Relaxed structures: Ga3AlO6

In Ga3AlO6, one Al atom in 4 was replaced by Si, Ge or Hg. All runs used one cell of 40 atoms, in which the atoms and the lattice relaxed.

Hg substituting for Al in Ga3AlO6 (R3), 1 in 4, spin-polarized, relaxed in PBEsol (VASP):
{"group": "R3", "cell": {"a": 10.027, "c": 13.493}, "sites": [["Al", "9b", 0.1657, 0.8321, 0.4824], ["Ga", "3a", 0, 0, 0.3581], ["Ga", "3a", 0, 0, 0.6457], ["Ga", "3a", 0, 0, 0.8554], ["Ga", "9b", 0.0001, 0.5032, 0.641], ["Ga", "9b", 0.009, 0.5018, 0.3571], ["Ga", "9b", 0.1694, 0.3408, 0.1876], ["Hg", "3a", 0, 0, 0.1335], ["O", "9b", 0.0007, 0.6496, 0.2439], ["O", "9b", 0.0059, 0.1632, 0.2573], ["O", "9b", 0.0119, 0.337, 0.0879], ["O", "9b", 0.0186, 0.8111, 0.0775], ["O", "9b", 0.0211, 0.1831, 0.5822], ["O", "9b", 0.1569, 0.1472, 0.7503], ["O", "9b", 0.1633, 0.6723, 0.0853], ["O", "9b", 0.1671, 0.4825, 0.5832]]}
